Relaxed structures: TaTiSi

In TaTiSi, a fraction x of the Ti atoms was replaced by Hf. Every composition used one cell of 12 atoms with 4 of these sites, and the atoms and the lattice relaxed.

TaTiSi (P4/mbm), relaxed in r2SCAN (our DFT code):
{"group": "P4/mbm", "cell": {"a": 6.13, "c": 5.004}, "sites": [["Si", "4e", 0, 0, 0.246], ["Ta", "4h", 0.1609, 0.3391, 0.5], ["Ti", "4g", 0.1561, 0.6561, 0]]}

TaTiSi (P4/mbm), relaxed in PBEsol (our DFT code):
{"group": "P4/mbm", "cell": {"a": 6.092, "c": 4.988}, "sites": [["Si", "4e", 0, 0, 0.245], ["Ta", "4h", 0.1608, 0.3392, 0.5], ["Ti", "4g", 0.1554, 0.6554, 0]]}

TaTiSi (P4/mbm), relaxed in BEEF-vdW (VASP):
{"group": "P4/mbm", "cell": {"a": 6.147, "c": 5.021}, "sites": [["Si", "4e", 0, 0, 0.2446], ["Ta", "4h", 0.1612, 0.3388, 0.5], ["Ti", "4g", 0.1556, 0.6556, 0]]}

TaTiSi (P4/mbm), relaxed in AM05 (VASP):
{"group": "P4/mbm", "cell": {"a": 6.085, "c": 4.982}, "sites": [["Si", "4e", 0, 0, 0.2451], ["Ta", "4h", 0.1609, 0.3391, 0.5], ["Ti", "4g", 0.1555, 0.6555, 0]]}

TaTiSi (P4/mbm), relaxed in r2SCAN+SOC (our DFT code):
{"group": "P4/mbm", "cell": {"a": 6.128, "c": 5.004}, "sites": [["Si", "4e", 0, 0, 0.246], ["Ta", "4h", 0.1611, 0.3389, 0.5], ["Ti", "4g", 0.156, 0.656, 0]]}

TaTiSi (P4/mbm), relaxed in HSE03 (our DFT code):
{"group": "P4/mbm", "cell": {"a": 6.127, "c": 4.998}, "sites": [["Si", "4e", 0, 0, 0.2457], ["Ta", "4h", 0.1611, 0.3389, 0.5], ["Ti", "4g", 0.1565, 0.6565, 0]]}

TaTiSi (P4/mbm), relaxed in HSE06 (our DFT code):
{"group": "P4/mbm", "cell": {"a": 6.124, "c": 4.995}, "sites": [["Si", "4e", 0, 0, 0.2457], ["Ta", "4h", 0.1612, 0.3388, 0.5], ["Ti", "4g", 0.1565, 0.6565, 0]]}

HfTa4Ti3Si4 (Amm2), relaxed in r2SCAN (our DFT code):
{"group": "Amm2", "cell": {"a": 5.042, "b": 8.757, "c": 8.72}, "sites": [["Hf", "2a", 0, 0, 0.3473], ["Si", "8f", 0.2495, 0.2469, 0.7484], ["Ta", "2b", 0.5, 0, 0.159], ["Ta", "2b", 0.5, 0, 0.8397], ["Ta", "4e", 0.5, 0.1615, 0.4987], ["Ti", "2a", 0, 0, 0.6629], ["Ti", "4d", 0, 0.1562, 0]]}

HfTa4Ti3Si4 (Amm2), relaxed in PBEsol (our DFT code):
{"group": "Amm2", "cell": {"a": 5.024, "b": 8.706, "c": 8.662}, "sites": [["Hf", "2a", 0, 0, 0.348], ["Si", "8f", 0.2484, 0.2468, 0.7483], ["Ta", "2b", 0.5, 0, 0.1593], ["Ta", "2b", 0.5, 0, 0.8399], ["Ta", "4e", 0.5, 0.1614, 0.4986], ["Ti", "2a", 0, 0, 0.6625], ["Ti", "4d", 0, 0.1555, 0.9999]]}

HfTa4Ti3Si4 (Amm2), relaxed in BEEF-vdW (VASP):
{"group": "Amm2", "cell": {"a": 5.06, "b": 8.784, "c": 8.743}, "sites": [["Hf", "2a", 0, 0, 0.3478], ["Si", "8f", 0.2482, 0.2468, 0.7483], ["Ta", "2b", 0.5, 0, 0.1594], ["Ta", "2b", 0.5, 0, 0.8394], ["Ta", "4e", 0.5, 0.1617, 0.4986], ["Ti", "2a", 0, 0, 0.6632], ["Ti", "4d", 0, 0.1558, 0.9999]]}

HfTa2TiSi2 (Pmc21), relaxed in PBEsol (our DFT code):
{"group": "Pmc2_1", "cell": {"a": 5.061, "b": 6.182, "c": 6.19}, "sites": [["Hf", "2a", 0, 0.4019, 0.8475], ["Si", "4c", 0.2517, 0.2436, 0.4968], ["Ta", "2b", 0.5, 0.0909, 0.8378], ["Ta", "2b", 0.5, 0.4111, 0.1586], ["Ti", "2a", 0, 0.0879, 0.1625]]}

HfTa2TiSi2 (Pmc21), relaxed in BEEF-vdW (VASP):
{"group": "Pmc2_1", "cell": {"a": 5.098, "b": 6.24, "c": 6.247}, "sites": [["Hf", "2a", 0, 0.4022, 0.8473], ["Si", "4c", 0.2518, 0.2437, 0.4968], ["Ta", "2b", 0.5, 0.0904, 0.8375], ["Ta", "2b", 0.5, 0.4111, 0.1585], ["Ti", "2a", 0, 0.0873, 0.1631]]}

HfTa2TiSi2 (Pmc21), relaxed in AM05 (VASP):
{"group": "Pmc2_1", "cell": {"a": 5.053, "b": 6.176, "c": 6.183}, "sites": [["Hf", "2a", 0, 0.4019, 0.8475], ["Si", "4c", 0.2517, 0.2436, 0.4968], ["Ta", "2b", 0.5, 0.0909, 0.8378], ["Ta", "2b", 0.5, 0.4114, 0.1587], ["Ti", "2a", 0, 0.0879, 0.1625]]}

HfTa2TiSi2 (Pmc21), relaxed in r2SCAN+SOC (our DFT code):
{"group": "Pmc2_1", "cell": {"a": 5.079, "b": 6.217, "c": 6.224}, "sites": [["Hf", "2a", 0, 0.4026, 0.8469], ["Si", "4c", 0.2527, 0.2442, 0.4971], ["Ta", "2b", 0.5, 0.0901, 0.8376], ["Ta", "2b", 0.5, 0.4108, 0.1586], ["Ti", "2a", 0, 0.0877, 0.1627]]}

HfTa2TiSi2 (Pmc21), relaxed in HSE03 (our DFT code):
{"group": "Pmc2_1", "cell": {"a": 5.082, "b": 6.224, "c": 6.231}, "sites": [["Hf", "2a", 0, 0.4027, 0.8468], ["Si", "4c", 0.2528, 0.2436, 0.4969], ["Ta", "2b", 0.5, 0.0901, 0.8374], ["Ta", "2b", 0.5, 0.4105, 0.1583], ["Ti", "2a", 0, 0.0871, 0.1636]]}

HfTa2TiSi2 (Pmc21), relaxed in HSE06 (our DFT code):
{"group": "Pmc2_1", "cell": {"a": 5.079, "b": 6.221, "c": 6.229}, "sites": [["Hf", "2a", 0, 0.4027, 0.8469], ["Si", "4c", 0.2528, 0.2436, 0.4969], ["Ta", "2b", 0.5, 0.09, 0.8374], ["Ta", "2b", 0.5, 0.4105, 0.1583], ["Ti", "2a", 0, 0.0871, 0.1636]]}

Hf3Ta4TiSi4 (Amm2), relaxed in r2SCAN (our DFT code):
{"group": "Amm2", "cell": {"a": 5.119, "b": 8.853, "c": 8.882}, "sites": [["Hf", "2a", 0, 0, 0.3463], ["Hf", "4d", 0, 0.1594, 0], ["Si", "8f", 0.2571, 0.2471, 0.7486], ["Ta", "2b", 0.5, 0, 0.1596], ["Ta", "2b", 0.5, 0, 0.8391], ["Ta", "4e", 0.5, 0.1589, 0.4988], ["Ti", "2a", 0, 0, 0.6629]]}

Hf3Ta4TiSi4 (Amm2), relaxed in PBEsol (our DFT code):
{"group": "Amm2", "cell": {"a": 5.097, "b": 8.795, "c": 8.833}, "sites": [["Hf", "2a", 0, 0, 0.3471], ["Hf", "4d", 0, 0.159, 0], ["Si", "8f", 0.2559, 0.2469, 0.7485], ["Ta", "2b", 0.5, 0, 0.1599], ["Ta", "2b", 0.5, 0, 0.8394], ["Ta", "4e", 0.5, 0.159, 0.4986], ["Ti", "2a", 0, 0, 0.6625]]}

Hf3Ta4TiSi4 (Amm2), relaxed in BEEF-vdW (VASP):
{"group": "Amm2", "cell": {"a": 5.135, "b": 8.883, "c": 8.915}, "sites": [["Hf", "2a", 0, 0, 0.3467], ["Hf", "4d", 0, 0.1596, 0], ["Si", "8f", 0.2563, 0.2469, 0.7485], ["Ta", "2b", 0.5, 0, 0.1597], ["Ta", "2b", 0.5, 0, 0.8391], ["Ta", "4e", 0.5, 0.1591, 0.4986], ["Ti", "2a", 0, 0, 0.6631]]}

HfTaSi (P4/mbm), relaxed in PBEsol (our DFT code):
{"group": "P4/mbm", "cell": {"a": 6.275, "c": 5.133}, "sites": [["Hf", "4g", 0.1593, 0.6593, 0], ["Si", "4e", 0, 0, 0.2599], ["Ta", "4h", 0.1591, 0.3409, 0.5]]}

HfTaSi (P4/mbm), relaxed in BEEF-vdW (VASP):
{"group": "P4/mbm", "cell": {"a": 6.337, "c": 5.173}, "sites": [["Hf", "4g", 0.16, 0.66, 0], ["Si", "4e", 0, 0, 0.2605], ["Ta", "4h", 0.159, 0.341, 0.5]]}

HfTaSi (P4/mbm), relaxed in AM05 (VASP):
{"group": "P4/mbm", "cell": {"a": 6.268, "c": 5.122}, "sites": [["Hf", "4g", 0.1592, 0.6592, 0], ["Si", "4e", 0, 0, 0.2596], ["Ta", "4h", 0.1592, 0.3408, 0.5]]}

HfTaSi (P4/mbm), relaxed in r2SCAN+SOC (our DFT code):
{"group": "P4/mbm", "cell": {"a": 6.309, "c": 5.154}, "sites": [["Hf", "4g", 0.1597, 0.6597, 0], ["Si", "4e", 0, 0, 0.2607], ["Ta", "4h", 0.159, 0.341, 0.5]]}

HfTaSi (P4/mbm), relaxed in HSE03 (our DFT code):
{"group": "P4/mbm", "cell": {"a": 6.322, "c": 5.168}, "sites": [["Hf", "4g", 0.16, 0.66, 0], ["Si", "4e", 0, 0, 0.2616], ["Ta", "4h", 0.1587, 0.3413, 0.5]]}
